Relaxed structures: BaPb2C2O6F2

Sheets with different numbers of (0001) layers were taken from layered BaPb2C2O6F2, stacked as in the bulk. Each sheet stands free in vacuum, and its atoms and in-plane lattice relaxed.

BaPb2C2O6F2 (R-3m), relaxed in r2SCAN+rVV10:
{"group": "R-3m", "cell": {"a": 5.149, "c": 23.158}, "sites": [["Ba", "3a", 0, 0, 0], ["C", "6c", 0, 0, 0.4299], ["F", "6c", 0, 0, 0.3106], ["O", "18h", 0.045, 0.5225, 0.2358], ["Pb", "6c", 0, 0, 0.2149]]}

A sheet of BaPb2C2O6F2 (R-3m), 1 layer, relaxed in r2SCAN+rVV10:
13
Lattice="5.0936 0 0 -2.5468 4.4112 0 0 0 18.5303" pbc="T T F"
Pb 2.547 1.47 6.492
O 0 1.656 7.011
C 0 2.941 7.035
O -1.112 3.583 7.011
O 1.112 3.583 7.011
F 2.547 1.47 8.677
Ba 0 0 9.265
F 0 2.941 9.854
O 1.435 0.828 11.52
O 3.659 0.828 11.52
C 2.547 1.47 11.495
O 2.547 2.755 11.52
Pb 0 2.941 12.039

A sheet of BaPb2C2O6F2 (R-3m), 1 layer, relaxed in rVV10:
13
Lattice="5.1738 0 0 -2.5869 4.4806 0 0 0 18.5303" pbc="T T F"
Pb 2.587 1.494 6.477
O 0 1.688 6.982
C 0 2.987 7.008
O -1.125 3.637 6.982
O 1.125 3.637 6.982
F 2.587 1.494 8.707
Ba 0 0 9.265
F 0 2.987 9.823
O 1.462 0.844 11.548
O 3.712 0.844 11.548
C 2.587 1.494 11.523
O 2.587 2.793 11.548
Pb 0 2.987 12.053

A sheet of BaPb2C2O6F2 (R-3m), 2 layers, relaxed in r2SCAN+rVV10:
26
Lattice="5.1214 0 0 -2.5607 4.4353 0 0 0 26.303" pbc="T T F"
Pb 2.561 1.478 6.51
O 0 1.672 7.015
C 0 2.957 7.04
O -1.113 3.599 7.015
O 1.113 3.599 7.015
F 2.561 1.478 8.692
Ba 0 0 9.254
F 0 2.957 9.807
O 1.448 0.836 11.528
O 3.674 0.836 11.528
C 2.561 1.478 11.506
O 2.561 2.764 11.528
Pb 0 2.957 12.023
Pb 0 0 14.28
O 2.561 0.193 14.775
C 2.561 1.478 14.797
O 1.448 2.121 14.775
O 3.674 2.121 14.775
F 0 0 16.496
Ba 0 2.957 17.049
F 2.561 1.478 17.611
C 0 0 19.263
O 0 1.285 19.288
O -1.448 3.793 19.288
O 1.448 3.793 19.288
Pb 2.561 1.478 19.793

A sheet of BaPb2C2O6F2 (R-3m), 2 layers, relaxed in rVV10:
26
Lattice="5.201 0 0 -2.6005 4.5042 0 0 0 26.303" pbc="T T F"
Pb 2.601 1.501 6.48
O 0 1.703 6.971
C 0 3.003 6.997
O -1.126 3.653 6.971
O 1.126 3.653 6.971
F 2.601 1.501 8.707
Ba 0 0 9.238
F 0 3.003 9.766
O 1.475 0.851 11.536
O 3.726 0.851 11.536
C 2.601 1.501 11.513
O 2.601 2.801 11.536
Pb 0 3.003 12.027
Pb 0 0 14.276
O 2.601 0.201 14.767
C 2.601 1.501 14.79
O 1.475 2.151 14.767
O 3.726 2.151 14.767
F 0 0 16.537
Ba 0 3.003 17.065
F 2.601 1.501 17.596
C 0 0 19.306
O 0 1.3 19.332
O -1.475 3.854 19.332
O 1.475 3.854 19.332
Pb 2.601 1.501 19.823

A sheet of BaPb2C2O6F2 (R-3m), 3 layers, relaxed in r2SCAN+rVV10:
39
Lattice="5.1296 0 0 -2.5648 4.4424 0 0 0 34.0758" pbc="T T F"
Pb 2.565 1.481 6.522
O 0 1.676 7.024
C 0 2.962 7.049
O -1.113 3.604 7.024
O 1.113 3.604 7.024
F 2.565 1.481 8.702
Ba 0 0 9.263
F 0 2.962 9.814
O 1.452 0.838 11.535
O 3.678 0.838 11.535
C 2.565 1.481 11.514
O 2.565 2.766 11.535
Pb 0 2.962 12.029
Pb 0 0 14.282
O 2.565 0.195 14.773
C 2.565 1.481 14.796
O 1.452 2.124 14.773
O 3.678 2.124 14.773
F 0 0 16.501
Ba 0 2.962 17.038
F 2.565 1.481 17.575
C 0 0 19.28
O 0 1.285 19.303
O -1.452 3.8 19.303
O 1.452 3.8 19.303
Pb 2.565 1.481 19.794
Pb 0 2.962 22.046
O 1.113 0.643 22.541
O 4.016 0.643 22.541
O 2.565 3.157 22.541
C 0 0 22.562
F 0 2.962 24.262
Ba 2.565 1.481 24.813
F 0 0 25.374
C 0 2.962 27.027
O -1.113 2.319 27.052
O 1.113 2.319 27.052
O 0 4.247 27.052
Pb 0 0 27.554

A sheet of BaPb2C2O6F2 (R-3m), 3 layers, relaxed in rVV10:
39
Lattice="5.21 0 0 -2.605 4.512 0 0 0 34.0758" pbc="T T F"
Pb 2.605 1.504 6.489
O 0 1.708 6.977
C 0 3.008 7.003
O -1.126 3.658 6.977
O 1.126 3.658 6.977
F 2.605 1.504 8.715
Ba 0 0 9.241
F 0 3.008 9.766
O 1.479 0.854 11.538
O 3.731 0.854 11.538
C 2.605 1.504 11.516
O 2.605 2.804 11.538
Pb 0 3.008 12.026
Pb 0 0 14.268
O 2.605 0.204 14.753
C 2.605 1.504 14.777
O 1.479 2.154 14.753
O 3.731 2.154 14.753
F 0 0 16.531
Ba 0 3.008 17.038
F 2.605 1.504 17.545
C 0 0 19.299
O 0 1.3 19.323
O -1.479 3.862 19.323
O 1.479 3.862 19.323
Pb 2.605 1.504 19.808
Pb 0 3.008 22.05
O 1.126 0.65 22.537
O 4.084 0.65 22.537
O 2.605 3.212 22.537
C 0 0 22.56
F 0 3.008 24.309
Ba 2.605 1.504 24.835
F 0 0 25.361
O -1.126 2.358 27.098
O 1.126 2.358 27.098
C 0 3.008 27.072
O 0 4.308 27.098
Pb 0 0 27.587
